Relaxed structures: UAsSb

In UAsSb, one As atom in 8 was replaced by Si, P or Sn. All runs used one cell of 24 atoms, in which the atoms and the lattice relaxed.

UAsSb (P4/nmm), spin-polarized, relaxed in PBEsol:
{"group": "P4/nmm", "origin": 2, "cell": {"a": 4.083, "c": 8.201}, "sites": [["As", "2c", 0.25, 0.25, 0.647], ["Sb", "2a", 0.25, 0.75, 0], ["U", "2c", 0.25, 0.25, 0.3031]]}

UAsSb (P4/nmm), spin-polarized, relaxed in r2SCAN:
{"group": "P4/nmm", "origin": 2, "cell": {"a": 4.164, "c": 8.583}, "sites": [["As", "2c", 0.25, 0.25, 0.3589], ["Sb", "2a", 0.25, 0.75, 0], ["U", "2c", 0.25, 0.25, 0.6992]]}

Si substituting for As in UAsSb (P4/nmm), 1 in 8, spin-polarized, relaxed in PBEsol:
24
Lattice="-4.082 4.082 0 -4.082 -4.082 0 4.082 0 16.3274" pbc="T T T"
Sb -2.041 -2.042 0.013
Sb -4.083 0 0.013
Sb 0.001 0 0.013
Sb -2.041 2.042 0.013
U -6.123 0 2.51
U -2.041 0 2.486
As -4.082 -2.041 2.886
As -4.082 2.041 2.886
Si -6.123 0 5.339
As -2.041 0 5.289
U -4.082 -2.041 5.681
U -4.082 2.041 5.681
Sb -2.041 -2.045 8.135
Sb -4.086 0 8.135
Sb 0.004 0 8.135
Sb -2.041 2.045 8.135
U -2.041 0 10.632
U 2.041 0 10.624
As 0 -2.041 11.032
As 0 2.041 11.032
As -2.041 0 13.448
As 2.041 0 13.446
U 0 -2.041 13.854
U 0 2.041 13.854

Sn substituting for As in UAsSb (P4/nmm), 1 in 8, spin-polarized, relaxed in PBEsol:
24
Lattice="-4.112 4.112 0 -4.112 -4.112 0 4.112 0 16.4224" pbc="T T T"
U -6.168 0 2.383
U -2.056 0 2.498
As -4.112 -2.056 2.915
As -4.112 2.056 2.915
As -2.056 0 5.329
Sn -6.168 0 5.35
U -4.112 -2.056 5.766
U -4.112 2.056 5.766
Sb -2.056 -2.056 8.219
Sb -4.112 0 8.219
Sb 0 0 8.219
Sb -2.056 2.056 8.219
U -2.056 0 10.713
U 2.056 0 10.699
As 0 -2.056 11.101
As 0 2.056 11.101
As -2.056 0 13.527
As 2.056 0 13.515
U 0 -2.056 13.921
U 0 2.056 13.921
Sb 2.056 -2.049 16.403
Sb 0.007 0 16.403
Sb 4.105 0 16.403
Sb 2.056 2.049 16.403
